Relaxed structures: MgPb2S3

Films of MgPb2S3 were cut with (001), (010) or (100) faces. Each has the bulk's composition, and bare surfaces. Indices refer to the conventional cell of the ordered crystal (Immm). The in-plane lattice was held at the bulk's, and all atoms relaxed.

MgPb2S3 (Immm), relaxed in r2SCAN+rVV10:
{"group": "Immm", "cell": {"a": 3.951, "b": 5.796, "c": 12.285}, "sites": [["Mg", "2a", 0, 0, 0], ["Pb", "4i", 0, 0, 0.3323], ["S", "2d", 0, 0.5, 0], ["S", "4j", 0, 0.5, 0.3587]]}

The (001) surface of MgPb2S3 (Immm), 12.2 Å film, relaxed in HSE06:
12
Lattice="5.8196 0 0 0 3.9695 0 0 0 23.1725" pbc="T T F"
Pb 0 0 6.52
S 2.91 0 6.887
Mg 2.91 1.985 8.339
S 0 1.985 8.376
S 2.91 0 10.438
Pb 0 0 10.647
Pb 2.91 1.985 12.525
S 0 1.985 12.734
Mg 0 0 14.833
S 2.91 0 14.797
S 0 1.985 16.285
Pb 2.91 1.985 16.652

The (001) surface of MgPb2S3 (Immm), 12.2 Å film, relaxed in PBEsol:
12
Lattice="5.7666 0 0 0 3.9499 0 0 0 23.1725" pbc="T T F"
Pb 0 0 6.58
S 2.883 0 6.923
S 0 1.975 8.448
Mg 2.883 1.975 8.405
S 2.883 0 10.421
Pb 0 0 10.658
Pb 2.883 1.975 12.515
S 0 1.975 12.751
S 2.883 0 14.724
Mg 0 0 14.767
S 0 1.975 16.25
Pb 2.883 1.975 16.593

The (001) surface of MgPb2S3 (Immm), 12.2 Å film, relaxed in r2SCAN:
12
Lattice="5.8244 0 0 0 3.9693 0 0 0 23.1725" pbc="T T F"
Pb 0 0 6.507
S 2.912 0 6.877
Mg 2.912 1.985 8.339
S 0 1.985 8.378
S 2.912 0 10.419
Pb 0 0 10.648
Pb 2.912 1.985 12.525
S 0 1.985 12.754
Mg 0 0 14.833
S 2.912 0 14.795
S 0 1.985 16.295
Pb 2.912 1.985 16.665

The (001) surface of MgPb2S3 (Immm), 12.2 Å film, relaxed in r2SCAN+rVV10:
12
Lattice="5.7958 0 0 0 3.9514 0 0 0 23.1725" pbc="T T F"
Pb 0 0 6.524
S 2.898 0 6.891
S 0 1.976 8.403
Mg 2.898 1.976 8.367
S 2.898 0 10.41
Pb 0 0 10.649
Pb 2.898 1.976 12.524
S 0 1.976 12.763
Mg 0 0 14.805
S 2.898 0 14.769
S 0 1.976 16.281
Pb 2.898 1.976 16.649

The (010) surface of MgPb2S3 (Immm), 11.5 Å film, relaxed in HSE06:
24
Lattice="12.3018 0 0 0 3.9695 0 0 0 21.6499" pbc="T T F"
S 0 0 6.305
Pb 2.095 1.985 6.305
Pb 10.207 1.985 6.305
S 4.445 0 6.749
S 7.857 0 6.749
Mg 6.151 1.985 7.083
Mg 0 0 8.85
S 1.753 1.985 8.948
S 10.549 1.985 8.948
Pb 4.044 0 9.409
Pb 8.258 0 9.409
S 6.151 1.985 9.641
S 0 0 12.009
Pb 2.107 1.985 12.241
Pb 10.194 1.985 12.241
S 4.398 0 12.701
S 7.904 0 12.701
Mg 6.151 1.985 12.8
Mg 0 0 14.567
S 1.706 1.985 14.901
S 10.595 1.985 14.901
Pb 4.056 0 15.345
Pb 8.246 0 15.345
S 6.151 1.985 15.345

The (010) surface of MgPb2S3 (Immm), 11.5 Å film, relaxed in PBEsol:
24
Lattice="12.1673 0 0 0 3.9499 0 0 0 21.6499" pbc="T T F"
Pb 2.077 1.975 6.394
Pb 10.09 1.975 6.394
S 0 0 6.469
S 4.389 0 6.775
S 7.779 0 6.775
Mg 6.084 1.975 7.129
Mg 0 0 9.039
S 1.76 1.975 9.051
S 10.407 1.975 9.051
Pb 3.985 0 9.46
Pb 8.183 0 9.46
S 6.084 1.975 9.723
S 0 0 11.927
Pb 2.099 1.975 12.19
Pb 10.068 1.975 12.19
S 4.324 0 12.599
S 7.843 0 12.599
Mg 6.084 1.975 12.611
Mg 0 0 14.521
S 1.695 1.975 14.875
S 10.472 1.975 14.875
S 6.084 1.975 15.181
Pb 4.007 0 15.256
Pb 8.161 0 15.256

The (010) surface of MgPb2S3 (Immm), 11.5 Å film, relaxed in r2SCAN:
24
Lattice="12.3386 0 0 0 3.9693 0 0 0 21.6499" pbc="T T F"
S 0 0 6.347
Pb 2.099 1.985 6.306
Pb 10.24 1.985 6.306
S 4.461 0 6.762
S 7.877 0 6.762
Mg 6.169 1.985 7.101
Mg 0 0 8.913
S 1.764 1.985 8.959
S 10.575 1.985 8.959
Pb 4.044 0 9.43
Pb 8.294 0 9.43
S 6.169 1.985 9.685
S 0 0 11.965
Pb 2.125 1.985 12.22
Pb 10.214 1.985 12.22
S 4.405 0 12.691
S 7.933 0 12.691
Mg 6.169 1.985 12.737
Mg 0 0 14.549
S 1.708 1.985 14.888
S 10.631 1.985 14.888
Pb 4.071 0 15.344
Pb 8.268 0 15.344
S 6.169 1.985 15.303

The (010) surface of MgPb2S3 (Immm), 11.5 Å film, relaxed in r2SCAN+rVV10:
24
Lattice="12.2841 0 0 0 3.9514 0 0 0 21.6499" pbc="T T F"
Pb 2.092 1.976 6.328
Pb 10.192 1.976 6.328
S 0 0 6.396
S 4.44 0 6.794
S 7.844 0 6.794
Mg 6.142 1.976 7.134
Mg 0 0 8.971
S 1.762 1.976 8.979
S 10.522 1.976 8.979
Pb 4.015 0 9.461
Pb 8.269 0 9.461
S 6.142 1.976 9.73
S 0 0 11.92
Pb 2.127 1.976 12.189
Pb 10.158 1.976 12.189
S 4.38 0 12.67
S 7.904 0 12.67
Mg 6.142 1.976 12.679
Mg 0 0 14.516
S 1.702 1.976 14.856
S 10.582 1.976 14.856
Pb 4.05 0 15.322
Pb 8.234 0 15.322
S 6.142 1.976 15.253

The (100) surface of MgPb2S3 (Immm), 7.9 Å film, relaxed in HSE06:
24
Lattice="12.3018 0 0 0 5.8196 0 0 0 18.9248" pbc="T T F"
Pb 2.085 2.91 6.161
Pb 10.217 2.91 6.161
S 6.151 0 6.443
S 2.067 0 6.485
S 10.234 0 6.485
Mg 6.151 2.91 6.821
Mg 0 0 7.645
S 0 2.91 7.921
S 4.081 2.91 7.981
S 8.22 2.91 7.981
Pb 4.124 0 8.276
Pb 8.178 0 8.276
Pb 2.027 2.91 10.649
Pb 10.275 2.91 10.649
S 2.07 0 10.944
S 10.232 0 10.944
S 6.151 0 11.004
Mg 6.151 2.91 11.28
Mg 0 0 12.104
S 4.083 2.91 12.439
S 8.218 2.91 12.439
S 0 2.91 12.481
Pb 4.066 0 12.763
Pb 8.236 0 12.763

The (100) surface of MgPb2S3 (Immm), 7.9 Å film, relaxed in PBEsol:
24
Lattice="12.1673 0 0 0 5.7666 0 0 0 18.9248" pbc="T T F"
S 6.084 0 6.385
Pb 2.048 2.883 6.454
Pb 10.119 2.883 6.454
S 1.901 0 6.72
S 10.267 0 6.72
Mg 6.084 2.883 6.823
S 0 2.883 8.229
S 4.165 2.883 8.248
S 8.002 2.883 8.248
Mg 0 0 8.265
Pb 4.099 0 8.301
Pb 8.069 0 8.301
Pb 1.985 2.883 10.623
Pb 10.182 2.883 10.623
S 1.919 0 10.676
S 6.084 0 10.696
S 10.249 0 10.676
Mg 6.084 2.883 10.66
Mg 0 0 12.102
S 4.183 2.883 12.205
S 7.984 2.883 12.205
Pb 4.036 0 12.47
Pb 8.131 0 12.47
S 0 2.883 12.54

The (100) surface of MgPb2S3 (Immm), 7.9 Å film, relaxed in r2SCAN:
24
Lattice="12.3386 0 0 0 5.8244 0 0 0 18.9248" pbc="T T F"
Pb 2.086 2.912 6.245
Pb 10.253 2.912 6.245
S 6.169 0 6.425
S 2.03 0 6.575
S 10.308 0 6.575
Mg 6.169 2.912 6.817
Mg 0 0 7.83
S 0 2.912 8.017
S 4.133 2.912 8.05
S 8.206 2.912 8.05
Pb 4.15 0 8.299
Pb 8.188 0 8.299
Pb 2.019 2.912 10.626
Pb 10.32 2.912 10.626
S 2.036 0 10.875
S 6.169 0 10.907
S 10.302 0 10.875
Mg 6.169 2.912 11.095
Mg 0 0 12.108
S 4.139 2.912 12.349
S 8.2 2.912 12.349
S 0 2.912 12.5
Pb 4.084 0 12.68
Pb 8.255 0 12.68

The (100) surface of MgPb2S3 (Immm), 7.9 Å film, relaxed in r2SCAN+rVV10:
24
Lattice="12.2841 0 0 0 5.7958 0 0 0 18.9248" pbc="T T F"
S 6.142 0 6.396
Pb 2.074 2.898 6.373
Pb 10.211 2.898 6.373
S 1.953 0 6.694
S 10.331 0 6.694
Mg 6.142 2.898 6.812
Mg 0 0 8.126
S 0 2.898 8.141
S 4.183 2.898 8.17
S 8.101 2.898 8.17
Pb 4.14 0 8.31
Pb 8.144 0 8.31
Pb 2.002 2.898 10.615
Pb 10.283 2.898 10.615
S 1.959 0 10.755
S 6.142 0 10.783
S 10.325 0 10.755
Mg 6.142 2.898 10.798
Mg 0 0 12.113
S 4.189 2.898 12.231
S 8.095 2.898 12.231
S 0 2.898 12.529
Pb 4.068 0 12.552
Pb 8.216 0 12.552
